Computed properties of TaNbRh4Al6 (I4/mmm)

This crystal was built from NbRh2Al3 (P4/mmm) by replacing 50% of the Nb by Ta in an ordered pattern.

Method
r2SCAN: meta-GGA DFT (our DFT code), gave the structure
HSE06: hybrid DFT (our DFT code), relaxed for itself
PBEsol: plane-wave DFT (our DFT code), relaxed for itself
PET-OMat-S: machine-learned potential, relaxed for itself

Computing times, on virtual CPUs of a shared AMD EPYC server
Method | k-points | One run
r2SCAN (our DFT code) | 8×8×8 | 82 s on 1 CPU
r2SCAN (VASP) | 8×8×8 | not given
PBEsol (our DFT code) | 8×8×8 | 42 s on 1 CPU
r2SCAN-L (VASP) | 8×8×8 | not given
r2SCAN+rVV10+SOC (our DFT code) | 8×8×8 | 97 s on 8 CPUs
HSE06 (our DFT code) | 8×8×8 | 43 s on 12 CPUs
PET-OMat-S | n/a | under 1 s on 1 CPU
One run is the wall time to compute the 12-atom cell from scratch, at fixed geometry with those k-points, plus any analysis of its bands, orbitals and charges, which differs between methods.

HSE06 tends to make a metal's bands too wide and its moments too large, so a GGA is often nearer to measurement. The density of states is a broadened average over interpolated bands, and can be 20% or more from the value at the Fermi level itself.

Properties
Property | r2SCAN | HSE06 | PBEsol | PET-OMat-S
Formation energy (eV/atom) | −0.876 | −1.008 | −0.803 | −0.799
Volume per atom (Å³) | 14.32 | 14.22 | 14.20 | 14.63
Bulk modulus (GPa) | n/a | n/a | 189 | 170
Density of states within 0.4 eV of E_F (states/eV per atom) | 0.35 | 0.27 | 0.37 | n/a
Shear modulus (GPa) | n/a | n/a | 96 | 86
Debye temperature from elasticity (K) | n/a | n/a | 468 | 446

It has no band gap in r2SCAN. It has none in HSE06 either.

Stability
At 0 K, r2SCAN finds no imaginary vibration at the zone centre.

Structure
{"space_group": "I4/mmm (No. 139)", "abc_angstrom": [4.164, 4.164, 19.821], "angles": [90, 90, 90], "sites": [["Al", "4d", 0, 0.5, 0.25], ["Al", "8g", 0, 0.5, 0.0985], ["Ta", "2a", 0, 0, 0], ["Nb", "2b", 0, 0, 0.5], ["Rh", "4e", 0, 0, 0.1738], ["Rh", "4e", 0, 0, 0.3264]]}